Relaxed structures: SnGeO4

Films of SnGeO4 with (001) faces were cut to different thicknesses. Each has the bulk's composition, and bare surfaces. Indices refer to the conventional cell of the ordered crystal (C2/m). On the tetragonal axes of the simpler crystal in which Ge and Sn aren't told apart, (001) is of the type {110}. The in-plane lattice was held at the bulk's, and all atoms relaxed.

SnGeO4 (C2/m), relaxed in r2SCAN+D3(BJ):
{"group": "C2/m", "cell": {"a": 13.987, "b": 3.033, "c": 10.083, "beta": 132.93}, "sites": [["Ge", "4i", 0.1711, 0, 0.5174], ["O", "4i", 0.053, 0.5, 0.3946], ["O", "4i", 0.1505, 0, 0.9491], ["O", "4i", 0.1638, 0, 0.6928], ["O", "4i", 0.2086, 0, 0.3701], ["Sn", "4i", 0.1459, 0.5, 0.8108]]}

The (001) surface of SnGeO4 (C2/m), 7.4 Å film, relaxed in HSE06:
12
Lattice="3.0299 0 0 -1.5149 7.0167 0 0 0 19.6493" pbc="T T F"
O 0 2.74 6.428
Sn 1.515 3.283 7.522
O 0 4.479 8.337
O 1.515 6.678 8.867
O 1.515 1.984 9.078
Ge 0 5.745 9.654
Ge 0 1.165 9.996
O 1.515 4.926 10.571
O 1.515 0.232 10.782
O 0 2.431 11.312
Sn 1.515 3.627 12.127
O 0 4.17 13.221

The (001) surface of SnGeO4 (C2/m), 7.4 Å film, relaxed in PBEsol:
12
Lattice="3.0461 0 0 -1.5231 7.0492 0 0 0 19.6493" pbc="T T F"
O 0 2.698 6.422
Sn 1.523 3.285 7.517
O 0 4.516 8.29
O 1.523 6.722 8.843
O 1.523 2.007 9.107
Ge 0 5.774 9.636
Ge 0 1.168 10.013
O 1.523 4.935 10.542
O 1.523 0.22 10.806
O 0 2.426 11.359
Sn 1.523 3.657 12.132
O 0 4.244 13.228

The (001) surface of SnGeO4 (C2/m), 7.4 Å film, relaxed in r2SCAN:
12
Lattice="3.037 0 0 -1.5185 7.0198 0 0 0 19.6493" pbc="T T F"
O 0 2.696 6.432
Sn 1.519 3.275 7.519
O 0 4.489 8.312
O 1.519 6.692 8.855
O 1.519 1.997 9.101
Ge 0 5.747 9.641
Ge 0 1.166 10.008
O 1.519 4.916 10.548
O 1.519 0.221 10.794
O 0 2.424 11.337
Sn 1.519 3.638 12.13
O 0 4.217 13.218

The (001) surface of SnGeO4 (C2/m), 7.4 Å film, relaxed in r2SCAN+D3(BJ):
12
Lattice="3.0328 0 0 -1.5164 6.9941 0 0 0 19.6493" pbc="T T F"
O 0 2.654 6.44
Sn 1.516 3.251 7.52
O 0 4.477 8.293
O 1.516 6.676 8.851
O 1.516 1.999 9.12
Ge 0 5.725 9.629
Ge 0 1.162 10.02
O 1.516 4.888 10.529
O 1.516 0.211 10.799
O 0 2.411 11.356
Sn 1.516 3.637 12.129
O 0 4.234 13.209

The (001) surface of SnGeO4 (C2/m), 14.8 Å film, relaxed in HSE06:
24
Lattice="3.0299 0 0 -1.5149 7.0167 0 0 0 27.0736" pbc="T T F"
O 0 2.685 6.438
Sn 1.515 3.229 7.533
O 0 4.416 8.353
O 1.515 6.607 8.888
O 1.515 1.919 9.083
Ge 0 5.672 9.684
Ge 0 1.1 9.998
O 1.515 4.853 10.588
O 1.515 0.187 10.796
O 0 2.415 11.292
Sn 1.515 3.509 12.129
O 0 4.411 13.12
O 1.515 2.392 13.953
Sn 0 3.294 14.945
O 1.515 4.388 15.782
O 0 6.616 16.277
O 0 1.95 16.485
Ge 1.515 5.704 17.076
Ge 1.515 1.131 17.39
O 0 4.885 17.991
O 0 0.197 18.186
O 1.515 2.387 18.72
Sn 0 3.574 19.541
O 1.515 4.118 20.635

The (001) surface of SnGeO4 (C2/m), 14.8 Å film, relaxed in PBEsol:
24
Lattice="3.0461 0 0 -1.5231 7.0492 0 0 0 27.0736" pbc="T T F"
O 0 2.609 6.415
Sn 1.523 3.192 7.514
O 0 4.409 8.301
O 1.523 6.605 8.854
O 1.523 1.895 9.091
Ge 0 5.659 9.659
Ge 0 1.062 9.998
O 1.523 4.822 10.554
O 1.523 0.136 10.807
O 0 2.373 11.314
Sn 1.523 3.496 12.125
O 0 4.442 13.1
O 1.523 2.392 13.973
Sn 0 3.339 14.949
O 1.523 4.462 15.76
O 0 6.699 16.266
O 0 2.012 16.519
Ge 1.523 5.773 17.076
Ge 1.523 1.176 17.415
O 0 4.939 17.982
O 0 0.23 18.22
O 1.523 2.426 18.772
Sn 0 3.643 19.56
O 1.523 4.225 20.659

The (001) surface of SnGeO4 (C2/m), 14.8 Å film, relaxed in r2SCAN:
24
Lattice="3.037 0 0 -1.5185 7.0198 0 0 0 27.0736" pbc="T T F"
O 0 2.643 6.43
Sn 1.519 3.213 7.523
O 0 4.41 8.335
O 1.519 6.604 8.873
O 1.519 1.914 9.089
Ge 0 5.663 9.674
Ge 0 1.089 9.999
O 1.519 4.836 10.573
O 1.519 0.167 10.803
O 0 2.398 11.299
Sn 1.519 3.503 12.128
O 0 4.423 13.116
O 1.519 2.384 13.957
Sn 0 3.304 14.946
O 1.519 4.408 15.775
O 0 6.639 16.271
O 0 1.97 16.501
Ge 1.519 5.717 17.075
Ge 1.519 1.144 17.4
O 0 4.893 17.984
O 0 0.203 18.201
O 1.519 2.396 18.739
Sn 0 3.593 19.551
O 1.519 4.163 20.644

The (001) surface of SnGeO4 (C2/m), 14.8 Å film, relaxed in r2SCAN+D3(BJ):
24
Lattice="3.0328 0 0 -1.5164 6.9941 0 0 0 27.0736" pbc="T T F"
O 0 2.64 6.439
Sn 1.516 3.214 7.531
O 0 4.409 8.342
O 1.516 6.597 8.88
O 1.516 1.925 9.102
Ge 0 5.657 9.682
Ge 0 1.102 10.009
O 1.516 4.832 10.579
O 1.516 0.18 10.815
O 0 2.407 11.305
Sn 1.516 3.506 12.134
O 0 4.419 13.129
O 1.516 2.362 13.945
Sn 0 3.275 14.94
O 1.516 4.374 15.769
O 0 6.601 16.259
O 0 1.949 16.494
Ge 1.516 5.68 17.064
Ge 1.516 1.124 17.392
O 0 4.856 17.971
O 0 0.184 18.194
O 1.516 2.372 18.731
Sn 0 3.567 19.543
O 1.516 4.142 20.635

The (001) surface of SnGeO4 (C2/m), 22.3 Å film, relaxed in HSE06:
36
Lattice="3.0299 0 0 -1.5149 7.0167 0 0 0 34.498" pbc="T T F"
O 0 2.634 6.451
Sn 1.515 3.179 7.545
O 0 4.365 8.367
O 1.515 6.556 8.901
O 1.515 1.869 9.095
Ge 0 5.622 9.697
Ge 0 1.049 10.009
O 1.515 4.802 10.601
O 1.515 0.136 10.807
O 0 2.364 11.302
Sn 1.515 3.458 12.14
O 0 4.359 13.133
O 1.515 2.34 13.964
Sn 0 3.242 14.956
O 1.515 4.327 15.8
O 0 6.546 16.3
O 0 1.886 16.49
Ge 1.515 5.631 17.109
Ge 1.515 1.065 17.389
O 0 4.811 18.008
O 0 0.15 18.198
O 1.515 2.37 18.698
Sn 0 3.455 19.542
O 1.515 4.357 20.534
O 0 2.338 21.365
Sn 1.515 3.239 22.358
O 0 4.333 23.196
O 1.515 6.561 23.691
O 1.515 1.894 23.897
Ge 0 5.647 24.489
Ge 0 1.075 24.801
O 1.515 4.828 25.403
O 1.515 0.14 25.597
O 0 2.331 26.131
Sn 1.515 3.518 26.953
O 0 4.062 28.047

The (001) surface of SnGeO4 (C2/m), 22.3 Å film, relaxed in PBEsol:
36
Lattice="3.0461 0 0 -1.5231 7.0492 0 0 0 34.498" pbc="T T F"
O 0 2.573 6.406
Sn 1.523 3.146 7.51
O 0 4.354 8.309
O 1.523 6.549 8.852
O 1.523 1.84 9.079
Ge 0 5.607 9.663
Ge 0 1.011 9.988
O 1.523 4.775 10.562
O 1.523 0.088 10.803
O 0 2.324 11.3
Sn 1.523 3.437 12.123
O 0 4.373 13.107
O 1.523 2.314 13.96
Sn 0 3.251 14.945
O 1.523 4.356 15.774
O 0 6.581 16.279
O 0 1.901 16.499
Ge 1.523 5.658 17.103
Ge 1.523 1.07 17.395
O 0 4.827 17.999
O 0 0.146 18.219
O 1.523 2.371 18.724
Sn 0 3.476 19.553
O 1.523 4.413 20.538
O 0 2.354 21.391
Sn 1.523 3.291 22.375
O 0 4.403 23.198
O 1.523 6.639 23.695
O 1.523 1.953 23.936
Ge 0 5.717 24.51
Ge 0 1.121 24.835
O 1.523 4.887 25.419
O 1.523 0.178 25.646
O 0 2.373 26.189
Sn 1.523 3.581 26.988
O 0 4.155 28.092

The (001) surface of SnGeO4 (C2/m), 22.3 Å film, relaxed in r2SCAN:
36
Lattice="3.037 0 0 -1.5185 7.0198 0 0 0 34.498" pbc="T T F"
O 0 2.581 6.438
Sn 1.519 3.152 7.531
O 0 4.348 8.344
O 1.519 6.542 8.881
O 1.519 1.852 9.097
Ge 0 5.601 9.682
Ge 0 1.027 10.006
O 1.519 4.774 10.581
O 1.519 0.105 10.81
O 0 2.337 11.305
Sn 1.519 3.44 12.135
O 0 4.359 13.124
O 1.519 2.32 13.962
Sn 0 3.239 14.952
O 1.519 4.332 15.791
O 0 6.554 16.289
O 0 1.891 16.497
Ge 1.519 5.633 17.104
Ge 1.519 1.066 17.394
O 0 4.808 18.001
O 0 0.145 18.209
O 1.519 2.367 18.707
Sn 0 3.46 19.546
O 1.519 4.379 20.536
O 0 2.34 21.374
Sn 1.519 3.259 22.363
O 0 4.362 23.193
O 1.519 6.594 23.688
O 1.519 1.925 23.917
Ge 0 5.672 24.492
Ge 0 1.099 24.816
O 1.519 4.848 25.401
O 1.519 0.158 25.617
O 0 2.351 26.154
Sn 1.519 3.548 26.967
O 0 4.118 28.06

The (001) surface of SnGeO4 (C2/m), 22.3 Å film, relaxed in r2SCAN+D3(BJ):
36
Lattice="3.0328 0 0 -1.5164 6.9941 0 0 0 34.498" pbc="T T F"
O 0 2.568 6.459
Sn 1.516 3.145 7.549
O 0 4.343 8.357
O 1.516 6.532 8.897
O 1.516 1.86 9.123
Ge 0 5.59 9.697
Ge 0 1.035 10.029
O 1.516 4.764 10.593
O 1.516 0.112 10.833
O 0 2.34 11.326
Sn 1.516 3.442 12.151
O 0 4.361 13.142
O 1.516 2.308 13.964
Sn 0 3.226 14.956
O 1.516 4.316 15.793
O 0 6.533 16.286
O 0 1.885 16.501
Ge 1.516 5.613 17.102
Ge 1.516 1.062 17.396
O 0 4.79 17.997
O 0 0.142 18.212
O 1.516 2.359 18.705
Sn 0 3.449 19.542
O 1.516 4.367 20.534
O 0 2.314 21.356
Sn 1.516 3.233 22.347
O 0 4.336 23.172
O 1.516 6.563 23.665
O 1.516 1.911 23.905
Ge 0 5.64 24.469
Ge 0 1.085 24.801
O 1.516 4.815 25.375
O 1.516 0.143 25.601
O 0 2.332 26.141
Sn 1.516 3.53 26.949
O 0 4.107 28.039
